Relaxed structures: MgCd4Zn3O8

A uniaxial stress strained MgCd4Zn3O8 along [001]. Positive strain is tensile. Indices refer to the conventional cell of the ordered crystal (Pm). The atoms and the rest of the lattice relaxed, so that the only stress is the imposed one.

MgCd4Zn3O8 (Pm), relaxed in LDA (SIESTA):
{"group": "Pm", "cell": {"a": 7.987, "b": 3.338, "c": 8.007, "beta": 95.76}, "sites": [["Cd", "1b", 0.3357, 0.5, 0.1606], ["Cd", "1b", 0.4132, 0.5, 0.5878], ["Cd", "1b", 0.8382, 0.5, 0.6671], ["Cd", "1b", 0.9151, 0.5, 0.0877], ["Mg", "1a", 0.6691, 0, 0.3353], ["O", "1a", 0.0028, 0, 0.638], ["O", "1a", 0.3901, 0, 0.7528], ["O", "1a", 0.5017, 0, 0.14], ["O", "1a", 0.8901, 0, 0.2516], ["O", "1b", 0.1364, 0.5, 0.9529], ["O", "1b", 0.2067, 0.5, 0.3863], ["O", "1b", 0.6382, 0.5, 0.459], ["O", "1b", 0.7055, 0.5, 0.8894], ["Zn", "1a", 0.0836, 0, 0.4181], ["Zn", "1a", 0.1698, 0, 0.8312], ["Zn", "1a", 0.5826, 0, 0.9208]]}

MgCd4Zn3O8 (Pm), -2.4% uniaxial strain along [001], relaxed in r2SCAN (VASP):
{"group": "Pm", "cell": {"a": 7.946, "b": 3.424, "c": 8.214, "beta": 94.89}, "sites": [["Cd", "1b", 0.0879, 0.5, 0.9147], ["Cd", "1b", 0.1584, 0.5, 0.339], ["Cd", "1b", 0.5864, 0.5, 0.4143], ["Cd", "1b", 0.6633, 0.5, 0.8391], ["Mg", "1a", 0.3347, 0, 0.6693], ["O", "1a", 0.145, 0, 0.5023], ["O", "1a", 0.2541, 0, 0.8878], ["O", "1a", 0.6409, 0, 0.0008], ["O", "1a", 0.7538, 0, 0.3905], ["O", "1b", 0.388, 0.5, 0.2036], ["O", "1b", 0.4551, 0.5, 0.64], ["O", "1b", 0.8908, 0.5, 0.7028], ["O", "1b", 0.9533, 0.5, 0.1379], ["Zn", "1a", 0.4162, 0, 0.0834], ["Zn", "1a", 0.8303, 0, 0.1699], ["Zn", "1a", 0.9204, 0, 0.5833]]}

MgCd4Zn3O8 (Pm), -2.4% uniaxial strain along [001], relaxed in PBEsol (VASP):
{"group": "Pm", "cell": {"a": 7.929, "b": 3.417, "c": 8.199, "beta": 94.73}, "sites": [["Cd", "1b", 0.0864, 0.5, 0.915], ["Cd", "1b", 0.1594, 0.5, 0.3382], ["Cd", "1b", 0.5852, 0.5, 0.4147], ["Cd", "1b", 0.6641, 0.5, 0.8384], ["Mg", "1a", 0.3346, 0, 0.6698], ["O", "1a", 0.1449, 0, 0.5009], ["O", "1a", 0.2525, 0, 0.8893], ["O", "1a", 0.6417, 0, 0], ["O", "1a", 0.7523, 0, 0.3906], ["O", "1b", 0.3892, 0.5, 0.2039], ["O", "1b", 0.4563, 0.5, 0.641], ["O", "1b", 0.8917, 0.5, 0.7027], ["O", "1b", 0.9536, 0.5, 0.1391], ["Zn", "1a", 0.4165, 0, 0.0829], ["Zn", "1a", 0.8303, 0, 0.1702], ["Zn", "1a", 0.92, 0, 0.582]]}

MgCd4Zn3O8 (Pm), -2.4% uniaxial strain along [001], relaxed in LDA (SIESTA):
{"group": "Pm", "cell": {"a": 7.815, "b": 3.37, "c": 8.071, "beta": 95.44}, "sites": [["Cd", "1b", 0.0874, 0.5, 0.9159], ["Cd", "1b", 0.1589, 0.5, 0.3381], ["Cd", "1b", 0.587, 0.5, 0.4137], ["Cd", "1b", 0.6658, 0.5, 0.8405], ["Mg", "1a", 0.3359, 0, 0.6695], ["O", "1a", 0.1421, 0, 0.4994], ["O", "1a", 0.2517, 0, 0.8892], ["O", "1a", 0.6403, 0, 0.0007], ["O", "1a", 0.7527, 0, 0.3895], ["O", "1b", 0.3871, 0.5, 0.204], ["O", "1b", 0.4589, 0.5, 0.6388], ["O", "1b", 0.8906, 0.5, 0.7031], ["O", "1b", 0.9525, 0.5, 0.1369], ["Zn", "1a", 0.4167, 0, 0.0846], ["Zn", "1a", 0.8317, 0, 0.1707], ["Zn", "1a", 0.9194, 0, 0.584]]}

MgCd4Zn3O8 (Pm), -1.2% uniaxial strain along [001], relaxed in r2SCAN (VASP):
{"group": "Pm", "cell": {"a": 8.044, "b": 3.409, "c": 8.174, "beta": 95.07}, "sites": [["Cd", "1b", 0.0876, 0.5, 0.9142], ["Cd", "1b", 0.16, 0.5, 0.3381], ["Cd", "1b", 0.5865, 0.5, 0.4144], ["Cd", "1b", 0.6643, 0.5, 0.8382], ["Mg", "1a", 0.3343, 0, 0.6695], ["O", "1a", 0.144, 0, 0.5034], ["O", "1a", 0.2536, 0, 0.8883], ["O", "1a", 0.64, 0, 0.0021], ["O", "1a", 0.7533, 0, 0.3903], ["O", "1b", 0.3878, 0.5, 0.2048], ["O", "1b", 0.455, 0.5, 0.6401], ["O", "1b", 0.8901, 0.5, 0.7035], ["O", "1b", 0.9538, 0.5, 0.1381], ["Zn", "1a", 0.4168, 0, 0.0826], ["Zn", "1a", 0.8308, 0, 0.1698], ["Zn", "1a", 0.9208, 0, 0.5814]]}

MgCd4Zn3O8 (Pm), -1.2% uniaxial strain along [001], relaxed in PBEsol (VASP):
{"group": "Pm", "cell": {"a": 8.027, "b": 3.402, "c": 8.156, "beta": 94.89}, "sites": [["Cd", "1b", 0.0869, 0.5, 0.9146], ["Cd", "1b", 0.1601, 0.5, 0.3371], ["Cd", "1b", 0.5859, 0.5, 0.4143], ["Cd", "1b", 0.6645, 0.5, 0.8373], ["Mg", "1a", 0.3343, 0, 0.6694], ["O", "1a", 0.1436, 0, 0.5021], ["O", "1a", 0.2526, 0, 0.8897], ["O", "1a", 0.6405, 0, 0.0011], ["O", "1a", 0.7525, 0, 0.3908], ["O", "1b", 0.3887, 0.5, 0.2053], ["O", "1b", 0.4563, 0.5, 0.6405], ["O", "1b", 0.891, 0.5, 0.7041], ["O", "1b", 0.9538, 0.5, 0.1387], ["Zn", "1a", 0.4172, 0, 0.0826], ["Zn", "1a", 0.8303, 0, 0.1696], ["Zn", "1a", 0.9205, 0, 0.5816]]}

MgCd4Zn3O8 (Pm), -1.2% uniaxial strain along [001], relaxed in LDA (SIESTA):
{"group": "Pm", "cell": {"a": 7.911, "b": 3.354, "c": 8.03, "beta": 95.65}, "sites": [["Cd", "1b", 0.0875, 0.5, 0.9157], ["Cd", "1b", 0.16, 0.5, 0.337], ["Cd", "1b", 0.5874, 0.5, 0.4136], ["Cd", "1b", 0.6667, 0.5, 0.8394], ["Mg", "1a", 0.3356, 0, 0.6694], ["O", "1a", 0.1409, 0, 0.5005], ["O", "1a", 0.2515, 0, 0.8895], ["O", "1a", 0.639, 0, 0.0017], ["O", "1a", 0.7527, 0, 0.3897], ["O", "1b", 0.3867, 0.5, 0.2052], ["O", "1b", 0.459, 0.5, 0.6385], ["O", "1b", 0.8899, 0.5, 0.7042], ["O", "1b", 0.9527, 0.5, 0.1366], ["Zn", "1a", 0.4175, 0, 0.0841], ["Zn", "1a", 0.8315, 0, 0.1704], ["Zn", "1a", 0.9202, 0, 0.5833]]}

MgCd4Zn3O8 (Pm), +1.2% uniaxial strain along [001], relaxed in r2SCAN (VASP):
{"group": "Pm", "cell": {"a": 8.088, "b": 3.38, "c": 8.239, "beta": 95.23}, "sites": [["Cd", "1b", 0.3356, 0.5, 0.1616], ["Cd", "1b", 0.4138, 0.5, 0.5869], ["Cd", "1b", 0.8352, 0.5, 0.6659], ["Cd", "1b", 0.9142, 0.5, 0.088], ["Mg", "1a", 0.6693, 0, 0.3336], ["O", "1a", 0.0034, 0, 0.6382], ["O", "1a", 0.3916, 0, 0.7531], ["O", "1a", 0.5055, 0, 0.1423], ["O", "1a", 0.8895, 0, 0.2532], ["O", "1b", 0.1384, 0.5, 0.9535], ["O", "1b", 0.2069, 0.5, 0.3876], ["O", "1b", 0.64, 0.5, 0.455], ["O", "1b", 0.706, 0.5, 0.8901], ["Zn", "1a", 0.0806, 0, 0.4184], ["Zn", "1a", 0.1687, 0, 0.8292], ["Zn", "1a", 0.5801, 0, 0.9222]]}

MgCd4Zn3O8 (Pm), +1.2% uniaxial strain along [001], relaxed in PBEsol (VASP):
{"group": "Pm", "cell": {"a": 8.069, "b": 3.374, "c": 8.222, "beta": 95.1}, "sites": [["Cd", "1b", 0.3347, 0.5, 0.1614], ["Cd", "1b", 0.4137, 0.5, 0.5868], ["Cd", "1b", 0.8347, 0.5, 0.6657], ["Cd", "1b", 0.9138, 0.5, 0.0874], ["Mg", "1a", 0.669, 0, 0.3337], ["O", "1a", 0.0029, 0, 0.6385], ["O", "1a", 0.3917, 0, 0.7525], ["O", "1a", 0.5042, 0, 0.1417], ["O", "1a", 0.8907, 0, 0.2525], ["O", "1b", 0.1385, 0.5, 0.9539], ["O", "1b", 0.2079, 0.5, 0.3881], ["O", "1b", 0.6401, 0.5, 0.4563], ["O", "1b", 0.7064, 0.5, 0.8903], ["Zn", "1a", 0.0816, 0, 0.4185], ["Zn", "1a", 0.1687, 0, 0.8296], ["Zn", "1a", 0.5802, 0, 0.9218]]}

MgCd4Zn3O8 (Pm), +1.2% uniaxial strain along [001], relaxed in LDA (SIESTA):
{"group": "Pm", "cell": {"a": 7.942, "b": 3.323, "c": 8.103, "beta": 95.77}, "sites": [["Cd", "1b", 0.3344, 0.5, 0.1611], ["Cd", "1b", 0.4126, 0.5, 0.5881], ["Cd", "1b", 0.8369, 0.5, 0.6674], ["Cd", "1b", 0.9142, 0.5, 0.0877], ["Mg", "1a", 0.6688, 0, 0.335], ["O", "1a", 0.004, 0, 0.6371], ["O", "1a", 0.3906, 0, 0.7529], ["O", "1a", 0.5029, 0, 0.1392], ["O", "1a", 0.8908, 0, 0.2516], ["O", "1b", 0.1363, 0.5, 0.9532], ["O", "1b", 0.2081, 0.5, 0.3862], ["O", "1b", 0.6382, 0.5, 0.4591], ["O", "1b", 0.7067, 0.5, 0.889], ["Zn", "1a", 0.0831, 0, 0.4187], ["Zn", "1a", 0.1692, 0, 0.8309], ["Zn", "1a", 0.5818, 0, 0.9214]]}

MgCd4Zn3O8 (Pm), +2.4% uniaxial strain along [001], relaxed in r2SCAN (VASP):
{"group": "Pm", "cell": {"a": 8.044, "b": 3.367, "c": 8.337, "beta": 95.3}, "sites": [["Cd", "1b", 0.3343, 0.5, 0.1623], ["Cd", "1b", 0.4133, 0.5, 0.5872], ["Cd", "1b", 0.8337, 0.5, 0.6661], ["Cd", "1b", 0.9136, 0.5, 0.0882], ["Mg", "1a", 0.669, 0, 0.333], ["O", "1a", 0.0042, 0, 0.6377], ["O", "1a", 0.3921, 0, 0.753], ["O", "1a", 0.5065, 0, 0.1413], ["O", "1a", 0.8903, 0, 0.2532], ["O", "1b", 0.1384, 0.5, 0.9536], ["O", "1b", 0.2082, 0.5, 0.3876], ["O", "1b", 0.6398, 0.5, 0.4548], ["O", "1b", 0.7072, 0.5, 0.8898], ["Zn", "1a", 0.0802, 0, 0.4194], ["Zn", "1a", 0.1684, 0, 0.8292], ["Zn", "1a", 0.5796, 0, 0.9226]]}

MgCd4Zn3O8 (Pm), +2.4% uniaxial strain along [001], relaxed in PBEsol (VASP):
{"group": "Pm", "cell": {"a": 8.023, "b": 3.36, "c": 8.319, "beta": 95.15}, "sites": [["Cd", "1b", 0.3333, 0.5, 0.162], ["Cd", "1b", 0.4134, 0.5, 0.587], ["Cd", "1b", 0.8333, 0.5, 0.6661], ["Cd", "1b", 0.9134, 0.5, 0.0875], ["Mg", "1a", 0.6687, 0, 0.3333], ["O", "1a", 0.0037, 0, 0.6378], ["O", "1a", 0.3923, 0, 0.7524], ["O", "1a", 0.5051, 0, 0.1409], ["O", "1a", 0.8914, 0, 0.2524], ["O", "1b", 0.1386, 0.5, 0.9539], ["O", "1b", 0.2091, 0.5, 0.3881], ["O", "1b", 0.6401, 0.5, 0.4562], ["O", "1b", 0.7076, 0.5, 0.8902], ["Zn", "1a", 0.0809, 0, 0.4193], ["Zn", "1a", 0.1683, 0, 0.8293], ["Zn", "1a", 0.5795, 0, 0.9224]]}

MgCd4Zn3O8 (Pm), +2.4% uniaxial strain along [001], relaxed in LDA (SIESTA):
{"group": "Pm", "cell": {"a": 7.893, "b": 3.31, "c": 8.199, "beta": 95.7}, "sites": [["Cd", "1b", 0.3331, 0.5, 0.1615], ["Cd", "1b", 0.4117, 0.5, 0.5885], ["Cd", "1b", 0.8356, 0.5, 0.6674], ["Cd", "1b", 0.9132, 0.5, 0.0878], ["Mg", "1a", 0.6683, 0, 0.3347], ["O", "1a", 0.0052, 0, 0.6365], ["O", "1a", 0.3913, 0, 0.753], ["O", "1a", 0.5042, 0, 0.1386], ["O", "1a", 0.8917, 0, 0.2516], ["O", "1b", 0.1365, 0.5, 0.9534], ["O", "1b", 0.2097, 0.5, 0.3861], ["O", "1b", 0.6382, 0.5, 0.4592], ["O", "1b", 0.7081, 0.5, 0.8887], ["Zn", "1a", 0.0826, 0, 0.4193], ["Zn", "1a", 0.1684, 0, 0.8306], ["Zn", "1a", 0.5811, 0, 0.9219]]}

MgCd4Zn3O8 (Pm), +2.4% uniaxial strain along [001], other dimensions held, relaxed in r2SCAN (VASP):
{"group": "Pm", "cell": {"a": 8.132, "b": 3.395, "c": 8.337, "beta": 95.32}, "sites": [["Cd", "1b", 0.335, 0.5, 0.1624], ["Cd", "1b", 0.4141, 0.5, 0.587], ["Cd", "1b", 0.8348, 0.5, 0.6664], ["Cd", "1b", 0.9143, 0.5, 0.0877], ["Mg", "1a", 0.6694, 0, 0.3329], ["O", "1a", 0.0034, 0, 0.638], ["O", "1a", 0.3917, 0, 0.7527], ["O", "1a", 0.5053, 0, 0.1418], ["O", "1a", 0.8899, 0, 0.2527], ["O", "1b", 0.1388, 0.5, 0.9537], ["O", "1b", 0.2074, 0.5, 0.388], ["O", "1b", 0.6402, 0.5, 0.4551], ["O", "1b", 0.7064, 0.5, 0.8902], ["Zn", "1a", 0.0798, 0, 0.4188], ["Zn", "1a", 0.169, 0, 0.8288], ["Zn", "1a", 0.5792, 0, 0.9225]]}

MgCd4Zn3O8 (Pm), +2.4% uniaxial strain along [001], other dimensions held, relaxed in PBEsol (VASP):
{"group": "Pm", "cell": {"a": 8.115, "b": 3.388, "c": 8.319, "beta": 95.14}, "sites": [["Cd", "1b", 0.334, 0.5, 0.162], ["Cd", "1b", 0.414, 0.5, 0.5867], ["Cd", "1b", 0.8341, 0.5, 0.6663], ["Cd", "1b", 0.9142, 0.5, 0.0871], ["Mg", "1a", 0.6691, 0, 0.333], ["O", "1a", 0.0028, 0, 0.6384], ["O", "1a", 0.3918, 0, 0.7521], ["O", "1a", 0.504, 0, 0.1413], ["O", "1a", 0.8912, 0, 0.252], ["O", "1b", 0.139, 0.5, 0.954], ["O", "1b", 0.2083, 0.5, 0.3886], ["O", "1b", 0.6405, 0.5, 0.4566], ["O", "1b", 0.7068, 0.5, 0.8907], ["Zn", "1a", 0.0807, 0, 0.419], ["Zn", "1a", 0.1688, 0, 0.8289], ["Zn", "1a", 0.5793, 0, 0.922]]}

MgCd4Zn3O8 (Pm), +2.4% uniaxial strain along [001], other dimensions held, relaxed in LDA (SIESTA):
{"group": "Pm", "cell": {"a": 7.989, "b": 3.338, "c": 8.2, "beta": 95.87}, "sites": [["Cd", "1b", 0.3336, 0.5, 0.1622], ["Cd", "1b", 0.4132, 0.5, 0.588], ["Cd", "1b", 0.8362, 0.5, 0.6683], ["Cd", "1b", 0.9149, 0.5, 0.0873], ["Mg", "1a", 0.6691, 0, 0.3341], ["O", "1a", 0.0035, 0, 0.6371], ["O", "1a", 0.3907, 0, 0.7522], ["O", "1a", 0.5023, 0, 0.1388], ["O", "1a", 0.8915, 0, 0.2508], ["O", "1b", 0.1371, 0.5, 0.9532], ["O", "1b", 0.2086, 0.5, 0.387], ["O", "1b", 0.6387, 0.5, 0.4592], ["O", "1b", 0.707, 0.5, 0.8895], ["Zn", "1a", 0.0823, 0, 0.4194], ["Zn", "1a", 0.1693, 0, 0.8301], ["Zn", "1a", 0.5807, 0, 0.9218]]}
